Bi4SSe3Te2 (R3m)

Bi4SSe3Te2 was modelled from Sb4SSe3Te2 (R3m; itself made from Sb2Te3 by substitution) by replacing Sb by Bi.

Our DFT code relaxed the cell in r2SCAN+D3(BJ), with our DFT code's soft PAW datasets, plane waves to 500 eV, Gaussian smearing of 0.1 eV. That geometry also served for the hybrid DD-RSH-CAM+SOC (our DFT code). A copy was also relaxed with the hybrid HSE06+D3(BJ) (our DFT code) and rVV10 (our DFT code).

Computing times, on virtual CPUs of a shared AMD EPYC server
Method | k-points | One run
r2SCAN+D3(BJ) (our DFT code) | 6×6×6 | 1.8 min on 1 CPU
rVV10 (our DFT code) | 6×6×6 | 73 s on 1 CPU
r2SCAN+D4 (VASP) | 6×6×6 | not given
DD-RSH-CAM+SOC (our DFT code) | 4×4×4 | 5.6 min on 12 CPUs
HSE06+D3(BJ) (our DFT code) | 6×6×6 | 61 s on 12 CPUs
One run is the wall time to compute the 10-atom cell from scratch, at fixed geometry with those k-points, plus any analysis of its bands, orbitals and charges, which differs between methods. One run of DD-RSH-CAM+SOC (our DFT code) leaves out the run for its permittivity.

The formation energy's elemental references include the S8 molecule. HSE06+D3(BJ) (our DFT code): In tests on layered crystals, this functional made a layer's own lattice about 1% too small, and put the layers about 3% too close. DD-RSH-CAM is a range-separated dielectric-dependent hybrid on PBE, with full exact exchange at short range and a share 1/ε∞ at long range. Its range is here the published mean, and isn't fitted. By the cell's electronic permittivity in r2SCAN, 1/ε∞ is 5.6%.

The crystal is trigonal (R3m). Its primitive cell in extended XYZ format, in Å:
10
Lattice="2.1037 3.6437 0 -2.1037 3.6437 0 0 -2.4292 19.7699" pbc="T T T"
S 0 2.429 3.439
Se 0 2.429 16.114
Se 0 4.858 13.404
Se 0 2.429 10.004
Bi 0 4.858 2.113
Bi 0 4.858 8.084
Bi 0 0 11.881
Bi 0 0 17.625
Te 0 0 0.008
Te 0 0 6.294

At 0 K, r2SCAN+D3(BJ) finds no imaginary vibration at the zone centre.

Property | r2SCAN+D3(BJ) | HSE06+D3(BJ) | rVV10 | DD-RSH-CAM+SOC
Band gap (eV) | 0.89 | 0.88 | 0.39 | 0.20
Formation energy (eV/atom) | −0.370 | −0.358 | −0.330 | n/a
Volume per atom (Å³) | 30.31 | 28.40 | 31.29 | n/a
Harmonic-mean electron mass (m_e) | 0.167 | 0.148 | n/a | n/a
Harmonic-mean hole mass (m_e) | 0.48 | 0.19 | n/a | n/a
Highest TO phonon at Γ (cm⁻¹) | 224 | n/a | 204 | n/a

In r2SCAN+D3(BJ) the gap is direct; the conduction edge is mainly Bi p.